Relaxed structures: CaMgF4

In CaMgF4, one Mg atom in 4 was replaced by Li, Ag or Sb. All runs used one cell of 24 atoms, in which the atoms and the lattice relaxed.

Li substituting for Mg in CaMgF4 (Cmmm), 1 in 4, spin-polarized, relaxed in PBE (Quantum ESPRESSO):
24
Lattice="6.8575 0 0.0004 0.0004 0 7.1754 3.4285 -6.897 -3.5875" pbc="T T T"
F 3.427 -6.848 -1.286
F 3.425 -3.554 -1.284
Mg 3.426 -5.198 -0.003
F 5.41 -5.184 -0.003
F 8.299 -5.184 -0.002
Ca 6.855 -3.448 -0.003
Mg 3.426 -1.91 -0.003
F 1.443 -1.739 -0.004
F 5.409 -1.739 -0.002
F 3.425 -6.848 1.281
F 3.427 -3.554 1.279
F 3.423 -0.482 1.391
F 6.853 -3.163 2.258
Ca 3.426 -6.849 3.585
F 4.943 -5.143 3.585
F 8.767 -5.143 3.585
Li 6.855 -4.645 3.585
Ca 3.426 -3.47 3.585
F 1.964 -1.72 3.585
F 4.888 -1.72 3.585
Mg 6.855 -1.602 3.585
Ca 3.426 -0.012 3.585
F 6.857 -3.163 4.911
F 3.429 -0.482 5.779

Ag substituting for Mg in CaMgF4 (Cmmm), 1 in 4, spin-polarized, relaxed in PBE (Quantum ESPRESSO):
{"group": "P-1", "cell": {"a": 6.982, "b": 7.161, "c": 8.436, "alpha": 114.02, "beta": 114.44, "gamma": 90.01}, "sites": [["Ag", "1g", 0, 0.5, 0.5], ["Ca", "2i", 0.1249, 0.1302, 0.7499], ["Ca", "2i", 0.3695, 0.3704, 0.2386], ["F", "2i", 0.0325, 0.2634, 0.9945], ["F", "2i", 0.133, 0.4615, 0.7667], ["F", "2i", 0.1574, 0.8579, 0.8126], ["F", "2i", 0.212, 0.0003, 0.5], ["F", "2i", 0.3003, 0.4996, 0.5], ["F", "2i", 0.3797, 0.0602, 0.2587], ["F", "2i", 0.3799, 0.7016, 0.2606], ["F", "2i", 0.4617, 0.2648, 0.9943], ["Mg", "1f", 0.5, 0, 0.5], ["Mg", "2i", 0.2595, 0.7642, 0.0186]]}

Sb substituting for Mg in CaMgF4 (Cmmm), 1 in 4, spin-polarized, relaxed in PBE (Quantum ESPRESSO):
{"group": "C2/m", "cell": {"a": 15.635, "b": 7.066, "c": 7.137, "beta": 116.86}, "sites": [["Ca", "4i", 0.1248, 0.5, 0.6283], ["Ca", "4i", 0.1347, 0, 0.1381], ["F", "4g", 0, 0.1884, 0], ["F", "4h", 0, 0.289, 0.5], ["F", "4i", 0.1162, 0, 0.4383], ["F", "4i", 0.118, 0, 0.8002], ["F", "4i", 0.1403, 0.5, 0.9721], ["F", "4i", 0.1753, 0.5, 0.3844], ["F", "8j", 0.2451, 0.2853, 0.7687], ["Mg", "2c", 0, 0, 0.5], ["Mg", "4i", 0.2344, 0, 0.7358], ["Sb", "2b", 0, 0.5, 0]]}
